Computed properties of RuC2 (Pmmn)

RuC2 was modelled from RuB2 (Pmmn) by replacing B by C.

Method
We optimised the atoms and lattice with plane-wave PBE in VASP, keeping the symmetry. For comparison we relaxed it with the machine-learned potential PET-OMAD-S.

Computing times, on virtual CPUs of a shared server
Method | k-points | One run
PBE (VASP) | 12×7×9 | not given
MS2 (GPAW) | 12×7×9 | 5.1 min on 2 CPUs
PET-OMAD-S | n/a | under 1 s on 1 CPU
One run is the wall time to compute the 6-atom cell from scratch, at fixed geometry with those k-points, plus any analysis of its bands, orbitals and charges, which differs between methods.

An atom moved by 0.9 Å as the cell relaxed, so its bonds may not be those that it was built with. The cell's proportions changed by 52% as it relaxed. The formation energy's elemental references include diamond-cubic C. The plasma energy is the unscreened one, from the bands' slopes on the Fermi surface, which was sampled on a fine grid of its own, and not on the k-mesh. It is not the plasmon's energy, which is shifted by transitions between bands. Among metals that have been measured, Drude fits to optical data mostly come within 10% of such values for simple and noble metals. They are up to about 40% lower for transition metals and their compounds, and lower still for strongly correlated ones. The mean over directions is a root mean square. The product ρλ of resistivity and mean free path follows from the Fermi surface alone, which was sampled on a fine grid of its own, and not on the k-mesh. It assumes one mean free path λ for all electrons, and gives neither ρ nor λ by itself. The smaller it is, the less resistivity a thin film's or wire's surfaces add. As a guide to real films it is rough: among metals that have been measured, fits to resistivity against thickness match it for some, and are larger for most, at times tenfold. The mean over directions is a harmonic one.

Structure
The crystal is orthorhombic (Pmmn). Its primitive cell in fractional coordinates:
a, b, c = 2.542, 4.273, 5.428 Å; α, β, γ = 90°, 90°, 90°
C 0 0.8311 0.5252
C 0.5 0.6689 0.4748
C 0 0.1689 0.5252
C 0.5 0.3311 0.4748
Ru 0 0 0.9102
Ru 0.5 0.5 0.0898

Stability
At 0 K, PBE finds it unstable, with imaginary vibration at the zone centre (down to 84i cm⁻¹). In PBE it is unstable against its elements.

Properties
Method | Formation energy (eV/atom) | Volume per atom (Å³) | Drude plasma energy (mean over directions), in eV | Resistivity times mean free path, ρλ (mean over directions), in 10⁻¹⁶ Ω m²
PBE | 0.466 | 9.82 | 4.76 | 8.5
PET-OMAD-S | 0.506 | 9.62 | n/a | n/a

It has no band gap in PBE, and the states at the Fermi level are mainly Ru d. Local-orbital AM05 in the program SIESTA has no result, as it relaxes the crystal to another structure.